Relaxed structures: Ti4Co3Cu

Shear strain was applied to Ti4Co3Cu between [100] and [010]. The strain is the decrease of the right angle between them, in hundredths of a radian. Indices refer to the conventional cell of the ordered crystal (Pmmm). On the cubic axes of the simpler crystal in which Co and Cu aren't told apart, [010] is of the type <110> and [100] is of the type <100>. Only the atoms relaxed in the strained cells.

Ti4Co3Cu (Pmmm), spin-polarized, relaxed in PBEsol:
{"group": "Pmmm", "cell": {"a": 2.96, "b": 4.193, "c": 8.346}, "sites": [["Co", "1f", 0.5, 0.5, 0], ["Co", "2s", 0.5, 0, 0.2451], ["Cu", "1h", 0.5, 0.5, 0.5], ["Ti", "1a", 0, 0, 0], ["Ti", "1c", 0, 0, 0.5], ["Ti", "2r", 0, 0.5, 0.244]]}

Ti4Co3Cu (Pmmm), spin-polarized, relaxed in r2SCAN+rVV10 (doubtful):
{"group": "Pmmm", "cell": {"a": 3.0, "b": 4.251, "c": 8.466}, "sites": [["Co", "1f", 0.5, 0.5, 0], ["Co", "2s", 0.5, 0, 0.2495], ["Cu", "1h", 0.5, 0.5, 0.5], ["Ti", "1a", 0, 0, 0], ["Ti", "1c", 0, 0, 0.5], ["Ti", "2r", 0, 0.5, 0.246]]}

Ti4Co3Cu (Pmmm), +1.5% shear strain between [100] and [010], spin-polarized, relaxed in r2SCAN (doubtful):
{"group": "P2/m", "cell": {"a": 3.01, "b": 8.494, "c": 4.263, "beta": 90.86}, "sites": [["Co", "1g", 0.5, 0, 0.5], ["Co", "2j", 0.5, 0.2495, 0], ["Cu", "1h", 0.5, 0.5, 0.5], ["Ti", "1a", 0, 0, 0], ["Ti", "1b", 0, 0.5, 0], ["Ti", "2k", 0, 0.2459, 0.5]]}

Ti4Co3Cu (Pmmm), +1.5% shear strain between [100] and [010], spin-polarized, relaxed in PBEsol:
{"group": "P2/m", "cell": {"a": 2.96, "b": 8.347, "c": 4.194, "beta": 90.86}, "sites": [["Co", "1g", 0.5, 0, 0.5], ["Co", "2j", 0.5, 0.245, 0], ["Cu", "1h", 0.5, 0.5, 0.5], ["Ti", "1a", 0, 0, 0], ["Ti", "1b", 0, 0.5, 0], ["Ti", "2k", 0, 0.244, 0.5]]}

Ti4Co3Cu (Pmmm), +1.5% shear strain between [100] and [010], spin-polarized, relaxed in r2SCAN+rVV10 (doubtful):
{"group": "P2/m", "cell": {"a": 3.0, "b": 8.466, "c": 4.251, "beta": 90.86}, "sites": [["Co", "1g", 0.5, 0, 0.5], ["Co", "2j", 0.5, 0.2495, 0], ["Cu", "1h", 0.5, 0.5, 0.5], ["Ti", "1a", 0, 0, 0], ["Ti", "1b", 0, 0.5, 0], ["Ti", "2k", 0, 0.246, 0.5]]}

Ti4Co3Cu (Pmmm), +3% shear strain between [100] and [010], spin-polarized, relaxed in r2SCAN (doubtful):
{"group": "P2/m", "cell": {"a": 3.01, "b": 8.494, "c": 4.264, "beta": 91.72}, "sites": [["Co", "1g", 0.5, 0, 0.5], ["Co", "2j", 0.5, 0.2495, 0], ["Cu", "1h", 0.5, 0.5, 0.5], ["Ti", "1a", 0, 0, 0], ["Ti", "1b", 0, 0.5, 0], ["Ti", "2k", 0, 0.2459, 0.5]]}

Ti4Co3Cu (Pmmm), +3% shear strain between [100] and [010], spin-polarized, relaxed in PBEsol:
{"group": "P2/m", "cell": {"a": 2.96, "b": 8.347, "c": 4.194, "beta": 91.72}, "sites": [["Co", "1g", 0.5, 0, 0.5], ["Co", "2j", 0.5, 0.245, 0], ["Cu", "1h", 0.5, 0.5, 0.5], ["Ti", "1a", 0, 0, 0], ["Ti", "1b", 0, 0.5, 0], ["Ti", "2k", 0, 0.244, 0.5]]}

Ti4Co3Cu (Pmmm), +3% shear strain between [100] and [010], spin-polarized, relaxed in r2SCAN+rVV10 (doubtful):
{"group": "P2/m", "cell": {"a": 3.0, "b": 8.466, "c": 4.251, "beta": 91.72}, "sites": [["Co", "1g", 0.5, 0, 0.5], ["Co", "2j", 0.5, 0.2495, 0], ["Cu", "1h", 0.5, 0.5, 0.5], ["Ti", "1a", 0, 0, 0], ["Ti", "1b", 0, 0.5, 0], ["Ti", "2k", 0, 0.2459, 0.5]]}

Ti4Co3Cu (Pmmm), +4.5% shear strain between [100] and [010], spin-polarized, relaxed in r2SCAN (doubtful):
{"group": "P2/m", "cell": {"a": 3.011, "b": 8.494, "c": 4.264, "beta": 92.58}, "sites": [["Co", "1g", 0.5, 0, 0.5], ["Co", "2j", 0.5, 0.2495, 0], ["Cu", "1h", 0.5, 0.5, 0.5], ["Ti", "1a", 0, 0, 0], ["Ti", "1b", 0, 0.5, 0], ["Ti", "2k", 0, 0.2458, 0.5]]}

Ti4Co3Cu (Pmmm), +4.5% shear strain between [100] and [010], spin-polarized, relaxed in PBEsol:
{"group": "P2/m", "cell": {"a": 2.961, "b": 8.347, "c": 4.195, "beta": 92.58}, "sites": [["Co", "1g", 0.5, 0, 0.5], ["Co", "2j", 0.5, 0.245, 0], ["Cu", "1h", 0.5, 0.5, 0.5], ["Ti", "1a", 0, 0, 0], ["Ti", "1b", 0, 0.5, 0], ["Ti", "2k", 0, 0.244, 0.5]]}

Ti4Co3Cu (Pmmm), +4.5% shear strain between [100] and [010], spin-polarized, relaxed in r2SCAN+rVV10 (doubtful):
{"group": "P2/m", "cell": {"a": 3.0, "b": 8.466, "c": 4.252, "beta": 92.58}, "sites": [["Co", "1g", 0.5, 0, 0.5], ["Co", "2j", 0.5, 0.2494, 0], ["Cu", "1h", 0.5, 0.5, 0.5], ["Ti", "1a", 0, 0, 0], ["Ti", "1b", 0, 0.5, 0], ["Ti", "2k", 0, 0.2459, 0.5]]}
